Relaxed structures: CsRbTlBi

The outermost plane of Rb on both faces of a (010) film of CsRbTlBi was replaced by Na or K. The film has 12 atoms in its cell. They relaxed, at the in-plane lattice that an earlier step gave it.

A (010) film of CsRbTlBi, about 9 Å thick (on the ordered crystal's own axes), relaxed in PBEsol:
12
Lattice="11.464 0 0 0 4.7771 0 0 0 19.2713" pbc="T T F"
Rb 1.619 0 5.968
Tl 8.78 0 6.401
Cs 5.903 2.389 6.477
Bi 10.591 2.389 6.675
Cs 0.272 0 9.636
Bi 5.15 0 9.636
Tl 3.225 2.389 9.636
Rb 8.146 2.389 9.636
Bi 10.591 2.389 12.596
Cs 5.903 2.389 12.794
Tl 8.78 0 12.87
Rb 1.619 0 13.303

A (010) film of CsRbTlBi, about 9 Å thick (on the ordered crystal's own axes), relaxed in r2SCAN:
12
Lattice="11.464 0 0 0 4.7771 0 0 0 19.2713" pbc="T T F"
Tl 8.81 0 5.945
Rb 1.705 0 6.161
Cs 5.947 2.389 6.42
Bi 10.559 2.389 6.598
Cs 0.092 0 9.636
Bi 5.146 0 9.636
Tl 3.171 2.389 9.636
Rb 8.128 2.389 9.636
Bi 10.559 2.389 12.674
Cs 5.947 2.389 12.852
Rb 1.705 0 13.11
Tl 8.81 0 13.327

A (010) film of CsRbTlBi, about 9 Å thick (on the ordered crystal's own axes), with Na for the outermost Rb, relaxed in PBEsol:
12
Lattice="11.464 0 0 0 4.7771 0 0 0 20.3362" pbc="T T F"
Na 0.58 0 5.908
Tl 8.79 0 6.847
Cs 5.916 2.389 7.032
Bi 10.721 2.389 7.232
Cs 0.741 0 10.168
Bi 5.665 0 10.168
Tl 3.7 2.389 10.168
Rb 8.457 2.389 10.168
Bi 10.721 2.389 13.104
Cs 5.916 2.389 13.304
Tl 8.79 0 13.49
Na 0.58 0 14.428

A (010) film of CsRbTlBi, about 9 Å thick (on the ordered crystal's own axes), with Na for the outermost Rb, relaxed in r2SCAN:
12
Lattice="11.464 0 0 0 4.7771 0 0 0 20.3362" pbc="T T F"
Na 0.632 0 5.839
Tl 8.805 0 6.627
Cs 5.841 2.389 6.963
Bi 10.742 2.389 7.119
Cs 0.706 0 10.168
Bi 5.665 0 10.168
Tl 3.684 2.389 10.168
Rb 8.482 2.389 10.168
Bi 10.742 2.389 13.218
Cs 5.841 2.389 13.373
Tl 8.805 0 13.709
Na 0.632 0 14.497

A (010) film of CsRbTlBi, about 9 Å thick (on the ordered crystal's own axes), with K for the outermost Rb, relaxed in PBEsol:
12
Lattice="11.464 0 0 0 4.7771 0 0 0 20.3362" pbc="T T F"
K 1.258 0 6.118
Tl 8.776 0 6.91
Cs 5.885 2.389 7.018
Bi 10.613 2.389 7.215
Cs 0.477 0 10.168
Bi 5.354 0 10.168
Tl 3.423 2.389 10.168
Rb 8.26 2.389 10.168
Bi 10.613 2.389 13.121
Cs 5.885 2.389 13.318
Tl 8.776 0 13.426
K 1.258 0 14.218

A (010) film of CsRbTlBi, about 9 Å thick (on the ordered crystal's own axes), with K for the outermost Rb, relaxed in r2SCAN:
12
Lattice="11.464 0 0 0 4.7771 0 0 0 20.3362" pbc="T T F"
K 1.291 0 6.101
Tl 8.78 0 6.547
Cs 5.878 2.389 6.996
Bi 10.595 2.389 7.104
Cs 0.404 0 10.168
Bi 5.387 0 10.168
Tl 3.405 2.389 10.168
Rb 8.294 2.389 10.168
Bi 10.595 2.389 13.233
Cs 5.878 2.389 13.34
Tl 8.78 0 13.789
K 1.291 0 14.236
